Y3ScGa4 (Im-3m)

This crystal was built from YAl (Pm-3m) by replacing 25% of the Y by Sc in an ordered pattern, then replacing Al by Ga.

How was it computed?
We optimised the atoms and lattice with plane-wave r2SCAN in VASP, keeping the symmetry. We then ran the hybrid HSE06 (VASP) on the result. For comparison we relaxed it with PBEsol (VASP) and the machine-learned potential PET-OMAD-S.

Computing times, on virtual CPUs of a shared Intel Xeon server
Method | k-points | One run
r2SCAN (VASP) | 8×8×8 | not given
r2SCAN (GPAW) | 8×8×8 | 3.9 min on 4 CPUs
PBEsol (VASP) | 8×8×8 | not given
r2SCAN-L (VASP) | 8×8×8 | not given
HSE06 (VASP) | 6×6×6 | not given
PET-OMAD-S | n/a | under 1 s on 1 CPU
One run is the wall time to compute the 8-atom cell from scratch, at fixed geometry with those k-points, plus any analysis of its bands, orbitals and charges, which differs between methods. HSE06 (VASP) takes its exact exchange from every second k-point along each axis.

HSE06 tends to make a metal's bands too wide and its moments too large, so a GGA is often nearer to measurement. The density of states is a broadened average over interpolated bands, and can be 20% or more from the value at the Fermi level itself.

Where are the atoms?
The crystal is cubic (Im-3m). Its primitive cell in extended XYZ format, in Å:
8
Lattice="3.5157 3.5157 3.5157 -3.5157 3.5157 -3.5157 -3.5157 -3.5157 3.5157" pbc="T T T"
Ga 1.758 1.758 1.758
Ga -1.758 1.758 1.758
Ga -1.758 -1.758 1.758
Ga -1.758 1.758 -1.758
Sc 0 0 0
Y -3.516 0 0
Y 0 0 3.516
Y 0 3.516 0

What does the calculation predict?
Method | Formation energy (eV/atom) | Volume per atom (Å³) | Bulk modulus (GPa) | Density of states at E_F (states/eV per atom)
r2SCAN | −0.637 | 21.73 | n/a | 0.40
HSE06 | n/a | n/a | n/a | 0.29
PBEsol | −0.616 | 21.00 | n/a | 0.42
PET-OMAD-S | −0.625 | 21.05 | 70 | n/a

It has no band gap in r2SCAN, and the states at the Fermi level are mainly Y d and Sc d. It has none in HSE06 either.

What is known of its stability?
At 0 K, PET-OMAD-S finds no imaginary vibration in a supercell of 64 atoms.